Relaxed structures: Er2SbSe

Superlattices of Er2SbSe and Er2BiSe were built with (10-10) interfaces. Each has n planes of Sb and then n of Bi, and n was varied. Indices refer to the conventional cell of the ordered crystal (R-3m). On the cubic axes of the simpler crystal in which Se and Sb aren't told apart, (10-10) is of the type {211}. Each stands free: its atoms and lattice relaxed, so the two kinds of layer share one in-plane lattice. The two pure crystals are given unstrained, in the same structure.

Er2SbSe (R-3m), spin-polarized, relaxed in HSE06:
{"group": "R-3m", "cell": {"a": 4.207, "c": 20.387}, "sites": [["Er", "6c", 0, 0, 0.2464], ["Sb", "3a", 0, 0, 0], ["Se", "3b", 0, 0, 0.5]]}

Er2BiSe (R-3m), spin-polarized, relaxed in r2SCAN (doubtful: the cells may be in different spin or electronic states, so their differences needn't come from the stated change):
{"group": "R-3m", "cell": {"a": 4.317, "c": 20.914}, "sites": [["Bi", "3a", 0, 0, 0], ["Er", "6c", 0, 0, 0.246], ["Se", "3b", 0, 0, 0.5]]}

Er2BiSe (R-3m), spin-polarized, relaxed in HSE06:
{"group": "R-3m", "cell": {"a": 4.242, "c": 20.653}, "sites": [["Bi", "3a", 0, 0, 0], ["Er", "6c", 0, 0, 0.2436], ["Se", "3b", 0, 0, 0.5]]}
